Magnetic moments of SrNi4O7 (C2/c)

The starting structure is that of SrGa4O7 (C2/c), with Ga replaced by Ni.

Method
VASP relaxed the atoms and the lattice in PBE+U, with PBE PAW potentials (O, Ni_pv, Sr_sv), a 520 eV cutoff, Gaussian smearing of 0.05 eV, U = 6.2 eV on Ni d and 3×3×4 k-points along the computed cell's own vectors. r2SCAN was run once at that geometry, with no U, from the same starting spins. The spins are collinear and spin–orbit coupling is left out, so no moment has an orbital part. An atom's moment is the part within a sphere round it, so the atoms' moments needn't add up to the cell's. In a test, such moments on V to Ni lay typically 0.2 to 0.4 μB from measured ordered moments. In a test, a search of spin orders like the one below ended with antiparallel spins for three in four known antiferromagnets, and with parallel ones for seven in eight ferromagnets.

Computing times, on virtual CPUs of a shared Intel Xeon server
Method | k-points | Work | Runs | Total CPU time
PBE+U (VASP) | 3×3×4 | 1 cell of 24 atoms, relaxed | 24 | 21 h
r2SCAN (VASP) | 3×3×4 | 1 cell of 24 atoms, fixed geometry | 1 | 1.7 h
A total includes any relaxation, mostly from another method's geometry, and further runs for band edges, spin states, other properties or references, whose cells and meshes can differ.

The PBE+U formation energy is against the pure elements, each relaxed by the same method but with no U on Ni. It includes the fitted corrections of Wang et al. (2021) that the Materials Project uses: −0.687 eV for each O and −2.541 eV for each Ni. In a test on known compounds, such values lay typically 0.05 eV per atom from measured enthalpies, and over 0.18 in one case of ten. It doesn't show whether the crystal is stable against other compounds.

Results
Net spin moment of the 24-atom cell: PBE+U gives 0.00 μB, r2SCAN gives 0.00 μB
Formation energy: PBE+U gives −1.216 eV/atom
Volume: PBE+U gives 14.29 Å³ per atom

In PBE+U the state given has antiparallel spins that cancel, and a gap at the computed k-points. Its spins started with sizes of 3 μB on Ni. The crystal was first relaxed from a start with parallel spins, and two other patterns of signs were then tried at that geometry. The lower lay 142 meV per atom of Ni below the first state, so it was relaxed in its turn and is the one given. The first had parallel spins, with a net moment of 24.00 μB for this cell. An order that wasn't tried may lie lower. The relaxation kept the symmetry of the atoms and their starting spins. Any distortions of under 0.02 Å were then averaged out.

Structure
The crystal is monoclinic (C2/c). Its 24-atom cell in JSON:
{"lattice_angstrom": [[6.8686, -4.6486, -0.1159], [6.8686, 4.6486, -0.1159], [-1.672, 0.0, 5.3975]], "species": ["O", "O", "O", "O", "O", "O", "O", "O", "O", "O", "O", "O", "O", "O", "Ni", "Ni", "Ni", "Ni", "Ni", "Ni", "Ni", "Ni", "Sr", "Sr"], "fractional": [[0.9605, 0.0395, 0.75], [0.0395, 0.9605, 0.25], [0.1249, 0.6344, 0.8528], [0.3656, 0.8751, 0.6472], [0.8751, 0.3656, 0.1472], [0.6344, 0.1249, 0.3528], [0.655, 0.5763, 0.5508], [0.4237, 0.345, 0.9492], [0.2466, 0.1261, 0.0593], [0.8739, 0.7534, 0.4407], [0.7534, 0.8739, 0.9407], [0.1261, 0.2466, 0.5593], [0.5763, 0.655, 0.0508], [0.345, 0.4237, 0.4492], [0.2366, 0.4173, 0.6901], [0.5827, 0.7634, 0.8099], [0.7634, 0.5827, 0.3099], [0.4173, 0.2366, 0.1901], [0.9436, 0.832, 0.7964], [0.168, 0.0564, 0.7036], [0.832, 0.9436, 0.2964], [0.0564, 0.168, 0.2036], [0.6702, 0.3298, 0.75], [0.3298, 0.6702, 0.25]]}

Spin moments in μB, in the same order of atoms:
PBE+U: 0.00 0.00 −0.03 0.03 −0.03 0.03 0.03 −0.03 −0.22 0.22 −0.22 0.22 −0.03 0.03 2.02 −2.02 2.02 −2.02 −2.02 2.02 2.02 −2.02 0.00 0.00
r2SCAN: 0.00 0.00 −0.02 0.02 −0.02 0.02 0.04 −0.04 −0.27 0.27 −0.27 0.27 −0.04 0.04 1.75 −1.75 1.75 −1.75 −1.77 1.77 1.77 −1.77 0.00 0.00